Relaxed structures: Sr5Se4Te

In Sr5Se4Te, every Sr atom was replaced by Ba or Pb. Each began in the structure of Sr5Se4Te, and the atoms and the lattice relaxed within its symmetry.

Sr5Se4Te (I4/m), relaxed in r2SCAN (VASP):
{"group": "I4/m", "cell": {"a": 10.064, "c": 6.383}, "sites": [["Se", "8h", 0.1024, 0.6991, 0], ["Sr", "2a", 0, 0, 0], ["Sr", "8h", 0.1049, 0.6906, 0.5], ["Te", "2b", 0, 0, 0.5]]}

Sr5Se4Te (I4/m), relaxed in PBEsol (VASP):
{"group": "I4/m", "cell": {"a": 9.941, "c": 6.305}, "sites": [["Se", "8h", 0.1027, 0.6993, 0], ["Sr", "2a", 0, 0, 0], ["Sr", "8h", 0.1047, 0.6906, 0.5], ["Te", "2b", 0, 0, 0.5]]}

Sr5Se4Te (I4/m), relaxed in rVV10 (Quantum ESPRESSO):
{"group": "I4/m", "cell": {"a": 10.078, "c": 6.392}, "sites": [["Se", "8h", 0.1026, 0.6992, 0], ["Sr", "2a", 0, 0, 0], ["Sr", "8h", 0.1048, 0.6905, 0.5], ["Te", "2b", 0, 0, 0.5]]}

Sr5Se4Te (I4/m), relaxed in SOGGA (VASP):
{"group": "I4/m", "cell": {"a": 9.908, "c": 6.284}, "sites": [["Se", "8h", 0.1028, 0.6994, 0], ["Sr", "2a", 0, 0, 0], ["Sr", "8h", 0.1046, 0.6905, 0.5], ["Te", "2b", 0, 0, 0.5]]}

Sr5Se4Te (I4/m), relaxed in r2SCAN+rVV10 (VASP):
{"group": "I4/m", "cell": {"a": 10.017, "c": 6.353}, "sites": [["Se", "8h", 0.1026, 0.6992, 0], ["Sr", "2a", 0, 0, 0], ["Sr", "8h", 0.1048, 0.6906, 0.5], ["Te", "2b", 0, 0, 0.5]]}

Ba5Se4Te (I4/m), relaxed in r2SCAN (VASP):
{"group": "I4/m", "cell": {"a": 10.636, "c": 6.745}, "sites": [["Ba", "2a", 0, 0, 0], ["Ba", "8h", 0.1051, 0.6911, 0.5], ["Se", "8h", 0.1026, 0.6991, 0], ["Te", "2b", 0, 0, 0.5]]}

Ba5Se4Te (I4/m), relaxed in PBEsol (VASP):
{"group": "I4/m", "cell": {"a": 10.477, "c": 6.645}, "sites": [["Ba", "2a", 0, 0, 0], ["Ba", "8h", 0.1049, 0.6911, 0.5], ["Se", "8h", 0.1029, 0.6994, 0], ["Te", "2b", 0, 0, 0.5]]}

Pb5Se4Te (I4/m), relaxed in PBEsol (VASP):
{"group": "I4/m", "cell": {"a": 9.745, "c": 6.201}, "sites": [["Pb", "2a", 0, 0, 0], ["Pb", "8h", 0.1044, 0.6906, 0.5], ["Se", "8h", 0.1046, 0.7015, 0], ["Te", "2b", 0, 0, 0.5]]}

Pb5Se4Te (I4/m), relaxed in rVV10 (Quantum ESPRESSO):
{"group": "I4/m", "cell": {"a": 9.961, "c": 6.337}, "sites": [["Pb", "2a", 0, 0, 0], ["Pb", "8h", 0.1047, 0.6907, 0.5], ["Se", "8h", 0.1042, 0.7011, 0], ["Te", "2b", 0, 0, 0.5]]}

Pb5Se4Te (I4/m), relaxed in SOGGA (VASP):
{"group": "I4/m", "cell": {"a": 9.698, "c": 6.17}, "sites": [["Pb", "2a", 0, 0, 0], ["Pb", "8h", 0.1041, 0.6903, 0.5], ["Se", "8h", 0.1048, 0.7018, 0], ["Te", "2b", 0, 0, 0.5]]}

Pb5Se4Te (I4/m), relaxed in r2SCAN+rVV10 (VASP):
{"group": "I4/m", "cell": {"a": 9.801, "c": 6.233}, "sites": [["Pb", "2a", 0, 0, 0], ["Pb", "8h", 0.1049, 0.6905, 0.5], ["Se", "8h", 0.1045, 0.7013, 0], ["Te", "2b", 0, 0, 0.5]]}

Ba5Se4Te (I4/m), held on the lattice of Sr5Se4Te, relaxed in r2SCAN (VASP):
{"group": "I4/m", "cell": {"a": 10.064, "c": 6.383}, "sites": [["Ba", "2a", 0, 0, 0], ["Ba", "8h", 0.1038, 0.6902, 0.5], ["Se", "8h", 0.1045, 0.7005, 0], ["Te", "2b", 0, 0, 0.5]]}

Ba5Se4Te (I4/m), held on the lattice of Sr5Se4Te, relaxed in PBEsol (VASP):
{"group": "I4/m", "cell": {"a": 9.941, "c": 6.305}, "sites": [["Ba", "2a", 0, 0, 0], ["Ba", "8h", 0.1035, 0.6901, 0.5], ["Se", "8h", 0.1048, 0.7009, 0], ["Te", "2b", 0, 0, 0.5]]}
